Monoclinic H2PbNi2As2O10 from first principles

This crystal was built from H2PbFe2As2O10 (C2/m) by replacing Fe by Ru, then replacing Ru by Ni.

The geometry is from PBE (VASP, 520 eV cutoff) under symmetry constraints. Single-point runs followed with r2SCAN (VASP). Values from the machine-learned potential PET-OMat-S follow a separate relaxation.

Computing times, on virtual CPUs of a shared server
Method | k-points | One run
PBE (VASP) | 6×6×5 | 3.8 min on 8 CPUs
r2SCAN (VASP) | 6×6×5 | 13 min on 16 CPUs
PET-OMat-S | n/a | under 1 s on 1 CPU
One run is the wall time to compute the 17-atom cell from scratch, at fixed geometry with those k-points, plus any analysis of its bands, orbitals and charges, which differs between methods.

Spin-orbit coupling is left out of the properties listed below, though the crystal holds Pb. Bulk H2PbNi2As2O10 was computed with parallel spins. At its relaxed geometry under PBE, one antiparallel start ends about 20 meV per magnetic atom lower, so the moment, gap and stability given are not the ground state's.

The crystal is monoclinic (C2/m). Its primitive cell in extended XYZ format, in Å:
17
Lattice="2.0273 -3.0918 4.1842 2.0273 3.0918 4.1842 -7.708 0 -0.2107" pbc="T T T"
H 1.03 0 6.357
H -4.683 0 1.801
O -2.182 0 5.617
O -1.471 0 2.54
O 0.116 0 6.764
O -3.77 0 1.394
O -3.74 1.43 3.669
O 0.087 -1.43 4.489
O 0.087 1.43 4.489
O -3.74 -1.43 3.669
O -6.436 0 2.172
O 2.782 0 5.986
Ni -2.84 1.546 1.987
Ni -2.84 -1.546 1.987
As -3.65 0 4.665
As -0.004 0 3.493
Pb 0 0 0

At 0 K, PET-OMat-S finds it unstable, with imaginary vibration in a supercell of 68 atoms (down to 84i cm⁻¹).

Band gap (eV): PBE gives 0.46, r2SCAN gives 0.71
Formation energy (eV/atom): PBE gives −1.053
Spin moment per atom (μB): PBE gives 0.12, r2SCAN gives 0.12
Volume per atom (Å³): PBE gives 11.58, PET-OMat-S gives 11.49

In PBE the valence edge is mainly Ni d and O p; the conduction edge is mainly Ni d and O p. Local-orbital LDA in the program SIESTA disagrees on the band gap, giving 0.19 eV.